Relaxed structures: Na2TaBiO6

The amount of Mo in Na2TaBiO6 was varied, by putting it in place of one Ta atom in cells of 70 and 40 atoms. In each cell the atoms and the lattice relaxed.

Mo substituting for Ta in Na2TaBiO6 (R3), 14.3% Mo, relaxed in r2SCAN:
{"group": "R3", "cell": {"a": 14.76, "c": 13.844}, "sites": [["Bi", "3a", 0, 0, 0.7379], ["Bi", "9b", 0.0486, 0.2394, 0.4045], ["Bi", "9b", 0.143, 0.7147, 0.738], ["Mo", "3a", 0, 0, 0.2381], ["Na", "3a", 0, 0, 0.0017], ["Na", "3a", 0, 0, 0.5], ["Na", "9b", 0.0474, 0.2377, 0.6675], ["Na", "9b", 0.0481, 0.2384, 0.1615], ["Na", "9b", 0.1424, 0.7147, 0.0006], ["Na", "9b", 0.1427, 0.7136, 0.4986], ["O", "9b", 0.0059, 0.6395, 0.8186], ["O", "9b", 0.0142, 0.9017, 0.1535], ["O", "9b", 0.0233, 0.5372, 0.9792], ["O", "9b", 0.0347, 0.3429, 0.981], ["O", "9b", 0.0384, 0.5966, 0.3141], ["O", "9b", 0.0523, 0.8772, 0.4838], ["O", "9b", 0.062, 0.1368, 0.8192], ["O", "9b", 0.0832, 0.581, 0.6493], ["O", "9b", 0.1107, 0.3763, 0.4858], ["O", "9b", 0.1133, 0.0138, 0.3119], ["O", "9b", 0.1336, 0.0732, 0.648], ["O", "9b", 0.1496, 0.3543, 0.8206], ["O", "9b", 0.171, 0.4149, 0.1508], ["O", "9b", 0.1772, 0.056, 0.9831], ["Ta", "9b", 0.0474, 0.2377, 0.9045], ["Ta", "9b", 0.1429, 0.714, 0.2373]]}

Mo substituting for Ta in Na2TaBiO6 (R3), 14.3% Mo, relaxed in PBEsol:
{"group": "R3", "cell": {"a": 14.8, "c": 13.842}, "sites": [["Bi", "3a", 0, 0, 0.2622], ["Bi", "9b", 0.0481, 0.8096, 0.9289], ["Bi", "9b", 0.1427, 0.4276, 0.2624], ["Mo", "3a", 0, 0, 0.7623], ["Na", "3a", 0, 0, 0.0026], ["Na", "3a", 0, 0, 0.5043], ["Na", "9b", 0.0471, 0.8094, 0.1728], ["Na", "9b", 0.0481, 0.8094, 0.6687], ["Na", "9b", 0.1429, 0.429, 0.0025], ["Na", "9b", 0.143, 0.4281, 0.5101], ["O", "9b", 0.0086, 0.3677, 0.3508], ["O", "9b", 0.0134, 0.1127, 0.6867], ["O", "9b", 0.0212, 0.4831, 0.5111], ["O", "9b", 0.0333, 0.6938, 0.5132], ["O", "9b", 0.0424, 0.4435, 0.846], ["O", "9b", 0.055, 0.1768, 0.0156], ["O", "9b", 0.0606, 0.9262, 0.3511], ["O", "9b", 0.0819, 0.5044, 0.1812], ["O", "9b", 0.1089, 0.7361, 0.018], ["O", "9b", 0.1121, 0.0982, 0.8446], ["O", "9b", 0.1368, 0.0617, 0.1794], ["O", "9b", 0.152, 0.796, 0.353], ["O", "9b", 0.1696, 0.7534, 0.6828], ["O", "9b", 0.1754, 0.123, 0.515], ["Ta", "9b", 0.0474, 0.8095, 0.4294], ["Ta", "9b", 0.143, 0.4289, 0.7623]]}

Mo substituting for Ta in Na2TaBiO6 (R3), 14.3% Mo, relaxed in HSE06:
{"group": "R3", "cell": {"a": 14.732, "c": 13.804}, "sites": [["Bi", "3a", 0, 0, 0.7377], ["Bi", "9b", 0.0483, 0.239, 0.4041], ["Bi", "9b", 0.1432, 0.7146, 0.7378], ["Mo", "3a", 0, 0, 0.2382], ["Na", "3a", 0, 0, 0.4961], ["Na", "3a", 0, 0, 0.9977], ["Na", "9b", 0.0474, 0.2378, 0.6623], ["Na", "9b", 0.0482, 0.2384, 0.1563], ["Na", "9b", 0.1423, 0.7147, 0.9962], ["Na", "9b", 0.1426, 0.7136, 0.4935], ["O", "9b", 0.0081, 0.639, 0.8202], ["O", "9b", 0.0118, 0.9004, 0.1553], ["O", "9b", 0.0218, 0.5352, 0.9812], ["O", "9b", 0.0366, 0.3432, 0.9831], ["O", "9b", 0.038, 0.5981, 0.316], ["O", "9b", 0.0543, 0.8767, 0.4853], ["O", "9b", 0.0596, 0.135, 0.8203], ["O", "9b", 0.0851, 0.5814, 0.6512], ["O", "9b", 0.1081, 0.374, 0.4875], ["O", "9b", 0.1116, 0.0118, 0.3133], ["O", "9b", 0.133, 0.0746, 0.6497], ["O", "9b", 0.1515, 0.3539, 0.822], ["O", "9b", 0.1716, 0.4174, 0.1522], ["O", "9b", 0.1788, 0.0563, 0.9849], ["Ta", "9b", 0.0474, 0.2377, 0.9042], ["Ta", "9b", 0.1427, 0.7139, 0.2373]]}

Mo substituting for Ta in Na2TaBiO6 (R3), 25% Mo, relaxed in r2SCAN:
{"group": "R3", "cell": {"a": 11.163, "c": 13.874}, "sites": [["Bi", "3a", 0, 0, 0.2621], ["Bi", "9b", 0.1669, 0.3358, 0.5945], ["Mo", "3a", 0, 0, 0.7605], ["Na", "3a", 0, 0, 0.498], ["Na", "3a", 0, 0, 0.9968], ["Na", "9b", 0.0018, 0.5011, 0.9967], ["Na", "9b", 0.1674, 0.8318, 0.8344], ["O", "9b", 0.0018, 0.2946, 0.0218], ["O", "9b", 0.0047, 0.7949, 0.0188], ["O", "9b", 0.0344, 0.8784, 0.6884], ["O", "9b", 0.0431, 0.6737, 0.1805], ["O", "9b", 0.0451, 0.1749, 0.1824], ["O", "9b", 0.1335, 0.4561, 0.1838], ["O", "9b", 0.1526, 0.0304, 0.8471], ["O", "9b", 0.1696, 0.1259, 0.3523], ["Ta", "9b", 0.1668, 0.8332, 0.096]]}

Mo substituting for Ta in Na2TaBiO6 (R3), 25% Mo, relaxed in PBEsol:
{"group": "R3", "cell": {"a": 11.197, "c": 13.855}, "sites": [["Bi", "3a", 0, 0, 0.2621], ["Bi", "9b", 0.1667, 0.3345, 0.5952], ["Mo", "3a", 0, 0, 0.7617], ["Na", "3a", 0, 0, 0.002], ["Na", "3a", 0, 0, 0.5027], ["Na", "9b", 0.0014, 0.5009, 0.0002], ["Na", "9b", 0.1673, 0.8324, 0.8413], ["O", "9b", 0.0033, 0.2954, 0.02], ["O", "9b", 0.0066, 0.796, 0.0167], ["O", "9b", 0.0343, 0.8792, 0.6868], ["O", "9b", 0.0431, 0.6736, 0.1787], ["O", "9b", 0.045, 0.1744, 0.1804], ["O", "9b", 0.1328, 0.4557, 0.182], ["O", "9b", 0.1529, 0.032, 0.8451], ["O", "9b", 0.1708, 0.1268, 0.3508], ["Ta", "9b", 0.1667, 0.3335, 0.0959]]}
